Computed properties of VNbP2 (P-3m1)

This crystal was modelled from VWP2 (P-3m1) by replacing W by Nb.

The geometry is from r2SCAN (our DFT code, 500 eV cutoff) under symmetry constraints. Values from the hybrid HSE06 (our DFT code) follow a separate relaxation.

Computing times, on virtual CPUs of a shared AMD EPYC server
Method | k-points | One run
r2SCAN (our DFT code) | 14×14×6 | 23 s on 1 CPU
r2SCAN-L (VASP) | 14×14×6 | not given
r2SCAN+SOC (our DFT code) | 14×14×6 | 45 s on 1 CPU
HSE06 (our DFT code) | 11×11×5 | 33 s on 2 CPUs
HSEsol (our DFT code) | 11×11×5 | 35 s on 2 CPUs
RPA@r2SCAN (VASP) | n/a | not given
PBEsol+DMFT (w2dynamics) | 20×20×10 | not given
One run is the wall time to compute the 4-atom cell from scratch, at fixed geometry with those k-points, plus any analysis of its bands, orbitals and charges, which differs between methods. The RPA's time for a cell covers about twenty starts of its program, on the primitive cell and several k-meshes, which count as one run. DMFT's k-points and times are for primitive cells, which can have fewer atoms, and one run covers its bands and all the iterations of its loop.

The formation energy's elemental references include orthorhombic P. The plasma energy is the unscreened one, from the bands' slopes on the Fermi surface, which was sampled on a fine grid of its own, and not on the k-mesh. It is not the plasmon's energy, which is shifted by transitions between bands. Among metals that have been measured, Drude fits to optical data mostly come within 10% of such values for simple and noble metals. They are up to about 40% lower for transition metals and their compounds, and lower still for strongly correlated ones. The mean over directions is a root mean square. The resistivity is only the part that phonons cause in a perfect, ordered crystal, by the Boltzmann equation with harmonic phonons and no thermal expansion. In tests, half of 74 compounds measured 1.1 to 2 times r2SCAN's value, or 1.2 to 2.1 times PBEsol's, in part from their defects. A quarter measured more, carbides often several times as much, and a few about a third less than was computed. The mean over directions is the inverse of the mean conductivity, and is near a polycrystal's value. HSE06 tends to make a metal's bands too wide and its moments too large, so a GGA is often nearer to measurement.

The crystal is trigonal (P-3m1). Its primitive cell in fractional coordinates:
a, b, c = 3.256, 3.256, 6.398 Å; α, β, γ = 90°, 90°, 120°
P 0.3333 0.6667 0.2341
P 0.6667 0.3333 0.7659
V 0 0 0
Nb 0 0 0.5

Property | Method and value
Formation energy (eV/atom) | r2SCAN gives −0.947, HSE06 gives −1.007
Volume per atom (Å³) | r2SCAN gives 14.69, HSE06 gives 14.28
Resistivity from phonons at 300 K (mean over directions), in μΩ cm | r2SCAN gives 32.7
Drude plasma energy (mean over directions), in eV | r2SCAN gives 3.29

It has no band gap in r2SCAN, and the states at the Fermi level are mainly V d and Nb d. It has none in HSE06 or HSEsol either. Dynamical mean-field theory (PBEsol+DMFT in w2dynamics; U = 3 eV and J = 0.48 eV on Nb d; U = 4.9 eV and J = 0.64 eV on V d; a static U of 2 eV on P p) describes the paramagnet at 600 K. Such results depend on U and J, and some true Mott insulators stay metals. The paramagnet is a Fermi liquid. It has a mass enhancement of 1.3 and no large unscreened d moment.

At 0 K, r2SCAN finds no imaginary vibration in a supercell of 200 atoms. The RPA's numerical error is about 5 meV per atom in a crystal with a clear gap and 15 in one without, or at times three times that, so it doesn't resolve smaller differences. In RPA@r2SCAN (VASP), at the r2SCAN geometry, this crystal's formation energy from the elements is −0.918 eV/atom.